Relaxed structures: Au2CuSn3

In Au2CuSn3, a fraction x of the Cu atoms was replaced by Ag. Every composition used one cell of 12 atoms with 2 of these sites, and the atoms and the lattice relaxed.

Au2CuSn3 (P-6m2), relaxed in PBEsol (GPAW):
{"group": "P-6m2", "cell": {"a": 4.261, "c": 16.108}, "sites": [["Au", "2g", 0, 0, 0.2364], ["Au", "2g", 0, 0, 0.4122], ["Cu", "2g", 0, 0, 0.075], ["Sn", "1c", "1/3", "2/3", 0], ["Sn", "1f", "2/3", "1/3", 0.5], ["Sn", "2h", "1/3", "2/3", 0.3251], ["Sn", "2i", "2/3", "1/3", 0.1494]]}

Au2AgSn3 (P-6m2), relaxed in PBEsol (GPAW):
{"group": "P-6m2", "cell": {"a": 4.327, "c": 16.622}, "sites": [["Ag", "2g", 0, 0, 0.0822], ["Au", "2g", 0, 0, 0.2483], ["Au", "2g", 0, 0, 0.4163], ["Sn", "1c", "1/3", "2/3", 0], ["Sn", "1f", "2/3", "1/3", 0.5], ["Sn", "2h", "1/3", "2/3", 0.3328], ["Sn", "2i", "2/3", "1/3", 0.1682]]}
